Relaxed structures: VTe2

In VTe2, every V atom was replaced by Cr or Mn. Each began in the structure of VTe2, and the atoms and the lattice relaxed within its symmetry.

CrTe2 (P-3m1), spin-polarized, relaxed in rVV10 (our DFT code):
{"group": "P-3m1", "cell": {"a": 3.864, "c": 6.18}, "sites": [["Cr", "1a", 0, 0, 0], ["Te", "2d", "1/3", "2/3", 0.2528]]}

CrTe2 (P-3m1), spin-polarized, relaxed in BEEF-vdW (VASP):
{"group": "P-3m1", "cell": {"a": 3.859, "c": 6.309}, "sites": [["Cr", "1a", 0, 0, 0], ["Te", "2d", "1/3", "2/3", 0.2476]]}

MnTe2 (P-3m1), held on the lattice of VTe2, spin-polarized, relaxed in rVV10 (our DFT code):
{"group": "P-3m1", "cell": {"a": 3.753, "c": 6.537}, "sites": [["Mn", "1a", 0, 0, 0], ["Te", "2d", "1/3", "2/3", 0.2449]]}

MnTe2 (P-3m1), held on the lattice of VTe2, spin-polarized, relaxed in LDA (GPAW):
{"group": "P-3m1", "cell": {"a": 3.521, "c": 6.325}, "sites": [["Mn", "1a", 0, 0, 0], ["Te", "2d", "1/3", "2/3", 0.248]]}

MnTe2 (P-3m1), held on the lattice of VTe2, spin-polarized, relaxed in BEEF-vdW (VASP) (doubtful: it relaxed to a cell whose proportions differ from the given one's by over 8%):
{"group": "P-3m1", "cell": {"a": 3.693, "c": 6.95}, "sites": [["Mn", "1a", 0, 0, 0], ["Te", "2d", "1/3", "2/3", 0.2354]]}

MnTe2 (P-3m1), held on the lattice of VTe2, spin-polarized, relaxed in r2SCAN+rVV10 (VASP):
{"group": "P-3m1", "cell": {"a": 3.708, "c": 6.553}, "sites": [["Mn", "1a", 0, 0, 0], ["Te", "2d", "1/3", "2/3", 0.248]]}
